Crystal record: HfNbN2 (Pmmn)

This crystal was derived from HfZrN2 (Pmmn; itself made from HfN by substitution) by replacing Zr by Nb.

The geometry is from PBE (VASP, 520 eV cutoff) under symmetry constraints. Values from the machine-learned potential PET-OMat-S follow a separate relaxation.

Computing times, on virtual CPUs of a shared server
Method | k-points | One run
PBE (VASP) | 12×7×7 | 4.2 min on 1 CPU
r2SCAN (VASP) | 12×7×7 | 7 min on 2 CPUs
PET-OMat-S | n/a | under 1 s on 1 CPU
One run is the wall time to compute the 8-atom cell from scratch, at fixed geometry with those k-points, plus any analysis of its bands, orbitals and charges, which differs between methods.

The density of states is a broadened average over interpolated bands, and can be 20% or more from the value at the Fermi level itself.

The crystal is orthorhombic (Pmmn). Its primitive cell in POSCAR format:
HfNbN2
1.0
3.0581 0 0
0 5.502 0
0 0 5.3143
N Nb Hf
4 2 2
Direct
0.5 0.7488 0.7467
0.5 0.2512 0.7467
0 0.7512 0.2533
0 0.2488 0.2533
0 0.5 0.5835
0.5 0 0.4165
0.5 0.5 0.0862
0 0 0.9138

Formation energy (eV/atom): PBE gives −1.429, PET-OMat-S gives −1.430
Volume per atom (Å³): PBE gives 11.18, PET-OMat-S gives 11.28
Bulk modulus (GPa): PET-OMat-S gives 286
Density of states at E_F (states/eV per atom): PBE gives 0.30

It has no band gap in PBE, and the states at the Fermi level are mainly Nb d and Hf d.

At 0 K, PET-OMat-S finds no imaginary vibration in a supercell of 32 atoms.